Relaxed structures: SrBi2O6

In SrBi2O6, one Bi atom in 6 was replaced by Ti or Ge. All runs used one cell of 27 atoms, in which the atoms and the lattice relaxed.

SrBi2O6 (P-31m), relaxed in r2SCAN+D3(BJ)-ATM (our DFT code):
{"group": "P-31m", "cell": {"a": 5.564, "c": 5.327}, "sites": [["Bi", "2d", "1/3", "2/3", 0.5], ["O", "6k", 0, 0.3706, 0.2816], ["Sr", "1a", 0, 0, 0]]}

SrBi2O6 (P-31m), relaxed in TM (VASP):
{"group": "P-31m", "cell": {"a": 5.598, "c": 5.345}, "sites": [["Bi", "2d", "1/3", "2/3", 0.5], ["O", "6k", 0, 0.3704, 0.2783], ["Sr", "1a", 0, 0, 0]]}

SrBi2O6 (P-31m), relaxed in CAM-B3LYP (our DFT code):
{"group": "P-31m", "cell": {"a": 5.549, "c": 5.373}, "sites": [["Bi", "2d", "1/3", "2/3", 0.5], ["O", "6k", 0, 0.3713, 0.2879], ["Sr", "1a", 0, 0, 0]]}

Ti substituting for Bi in SrBi2O6 (P-31m), 1 in 6, spin-polarized, relaxed in r2SCAN (our DFT code):
{"group": "R32", "cell": {"a": 9.558, "c": 16.035}, "sites": [["Bi", "6c", 0, 0, 0.3321], ["Bi", "9d", 0, 0.3255, 0], ["O", "18f", 0.0801, 0.2091, 0.4059], ["O", "18f", 0.0858, 0.1971, 0.0687], ["O", "18f", 0.0902, 0.2125, 0.7399], ["Sr", "9e", 0, 0.6706, 0.5], ["Ti", "3a", 0, 0, 0]]}

Ti substituting for Bi in SrBi2O6 (P-31m), 1 in 6, spin-polarized, relaxed in PBEsol (our DFT code):
{"group": "R32", "cell": {"a": 9.555, "c": 15.948}, "sites": [["Bi", "6c", 0, 0, 0.1679], ["Bi", "9e", 0, 0.325, 0.5], ["O", "18f", 0.0805, 0.2094, 0.9068], ["O", "18f", 0.0862, 0.1963, 0.5694], ["O", "18f", 0.0911, 0.2129, 0.2409], ["Sr", "9d", 0, 0.6707, 0], ["Ti", "3b", 0, 0, 0.5]]}

Ti substituting for Bi in SrBi2O6 (P-31m), 1 in 6, spin-polarized, relaxed in r2SCAN+D3(BJ)-ATM (our DFT code):
{"group": "R32", "cell": {"a": 9.545, "c": 15.917}, "sites": [["Bi", "6c", 0, 0, 0.3318], ["Bi", "9d", 0, 0.3254, 0], ["O", "18f", 0.0799, 0.209, 0.4062], ["O", "18f", 0.0859, 0.1971, 0.0692], ["O", "18f", 0.0901, 0.2126, 0.7406], ["Sr", "9e", 0, 0.671, 0.5], ["Ti", "3a", 0, 0, 0]]}

Ti substituting for Bi in SrBi2O6 (P-31m), 1 in 6, spin-polarized, relaxed in TM (VASP):
{"group": "R32", "cell": {"a": 9.603, "c": 15.957}, "sites": [["Bi", "6c", 0, 0, 0.3308], ["Bi", "9d", 0, 0.3248, 0], ["O", "18f", 0.0791, 0.2083, 0.407], ["O", "18f", 0.0873, 0.1968, 0.0699], ["O", "18f", 0.0903, 0.2132, 0.7423], ["Sr", "9e", 0, 0.673, 0.5], ["Ti", "3a", 0, 0, 0]]}

Ti substituting for Bi in SrBi2O6 (P-31m), 1 in 6, spin-polarized, relaxed in CAM-B3LYP (our DFT code):
{"group": "R32", "cell": {"a": 9.521, "c": 16.076}, "sites": [["Bi", "6c", 0, 0, 0.1674], ["Bi", "9e", 0, 0.3264, 0.5], ["O", "18f", 0.0805, 0.2093, 0.9044], ["O", "18f", 0.0858, 0.1979, 0.5673], ["O", "18f", 0.089, 0.2118, 0.2381], ["Sr", "9d", 0, 0.669, 0], ["Ti", "3b", 0, 0, 0.5]]}

Ge substituting for Bi in SrBi2O6 (P-31m), 1 in 6, spin-polarized, relaxed in r2SCAN (our DFT code):
{"group": "R32", "cell": {"a": 9.485, "c": 16.099}, "sites": [["Bi", "6c", 0, 0, 0.1695], ["Bi", "9e", 0, 0.32, 0.5], ["Ge", "3b", 0, 0, 0.5], ["O", "18f", 0.0739, 0.2078, 0.9059], ["O", "18f", 0.09, 0.1913, 0.5666], ["O", "18f", 0.0919, 0.2143, 0.2408], ["Sr", "9d", 0, 0.6746, 0]]}

Ge substituting for Bi in SrBi2O6 (P-31m), 1 in 6, spin-polarized, relaxed in PBEsol (our DFT code):
{"group": "R32", "cell": {"a": 9.49, "c": 16.015}, "sites": [["Bi", "6c", 0, 0, 0.3307], ["Bi", "9d", 0, 0.3202, 0], ["Ge", "3a", 0, 0, 0], ["O", "18f", 0.0749, 0.2083, 0.4069], ["O", "18f", 0.0909, 0.1919, 0.0674], ["O", "18f", 0.0921, 0.2143, 0.7417], ["Sr", "9e", 0, 0.674, 0.5]]}

Ge substituting for Bi in SrBi2O6 (P-31m), 1 in 6, spin-polarized, relaxed in r2SCAN+D3(BJ)-ATM (our DFT code):
{"group": "R32", "cell": {"a": 9.472, "c": 15.985}, "sites": [["Bi", "6c", 0, 0, 0.3301], ["Bi", "9d", 0, 0.3199, 0], ["Ge", "3a", 0, 0, 0], ["O", "18f", 0.0736, 0.2076, 0.4062], ["O", "18f", 0.0902, 0.1913, 0.067], ["O", "18f", 0.0918, 0.2144, 0.7415], ["Sr", "9e", 0, 0.6753, 0.5]]}

Ge substituting for Bi in SrBi2O6 (P-31m), 1 in 6, spin-polarized, relaxed in TM (VASP):
{"group": "R32", "cell": {"a": 9.531, "c": 16.016}, "sites": [["Bi", "6c", 0, 0, 0.3288], ["Bi", "9d", 0, 0.3192, 0], ["Ge", "3a", 0, 0, 0], ["O", "18f", 0.0722, 0.2065, 0.407], ["O", "18f", 0.0919, 0.2151, 0.7435], ["O", "18f", 0.0919, 0.1915, 0.0677], ["Sr", "9e", 0, 0.678, 0.5]]}

Ge substituting for Bi in SrBi2O6 (P-31m), 1 in 6, spin-polarized, relaxed in CAM-B3LYP (our DFT code):
{"group": "R32", "cell": {"a": 9.451, "c": 16.139}, "sites": [["Bi", "6c", 0, 0, 0.1684], ["Bi", "9e", 0, 0.321, 0.5], ["Ge", "3b", 0, 0, 0.5], ["O", "18f", 0.075, 0.2085, 0.9046], ["O", "18f", 0.0886, 0.1918, 0.5656], ["O", "18f", 0.0912, 0.2134, 0.2385], ["Sr", "9d", 0, 0.6719, 0]]}
